Relaxed structures: TaNbW2S8

The amount of Bi in TaNbW2S8 was varied, by putting it in place of one S atom (next to 1 Ta and 2 W) in cells of 24 and 12 atoms. In each cell the atoms and the lattice relaxed.

Bi substituting for S (next to 1 Ta and 2 W) in TaNbW2S8 (Pmm2), 6.25% Bi, relaxed in PBE+D3(BJ) (GPAW):
24
Lattice="0 -6.4302 0 5.5563 -3.2151 0.0322 0.0697 0 12.3281" pbc="T T T"
W 3.708 -8.038 0.073
Nb 0.979 -6.443 0.058
W 3.725 -4.823 0.084
Nb 0.979 -3.203 0.058
S 4.627 -6.432 1.635
S 1.898 -4.823 1.644
S 4.627 -3.213 1.635
S 1.9 -1.608 1.654
S 3.756 -8.038 4.505
S 0.897 -6.408 4.464
S 3.731 -4.823 4.481
S 0.897 -3.237 4.464
Ta 1.877 -4.823 6.032
W 4.605 -6.406 6.051
W 4.605 -3.239 6.051
Ta 1.846 -1.608 6.052
S 3.696 -8.038 7.624
S 0.901 -6.447 7.649
S 0.901 -3.199 7.649
Bi 3.8 -4.823 8.47
S 1.985 -4.823 10.817
S 1.987 -1.608 10.789
S 4.721 -6.438 10.864
S 4.721 -3.207 10.864

Bi substituting for S (next to 1 Ta and 2 W) in TaNbW2S8 (Pmm2), 12.5% Bi, relaxed in PBE+D3(BJ) (GPAW):
12
Lattice="0 -3.2016 0 -5.6006 0 -0.0221 -0.0477 0 -12.5993" pbc="T T T"
W -1.907 -1.601 -12.506
Nb -4.665 0 -12.513
S -0.984 0 -10.954
S -3.728 -1.601 -10.93
S -1.867 -1.601 -8.087
S -4.768 0 -8.132
Ta -3.752 -1.601 -6.575
W -0.991 0 -6.537
S -4.733 0 -4.98
Bi -1.957 -1.601 -4.166
S -3.677 -1.601 -1.5
S -0.908 0 -1.448
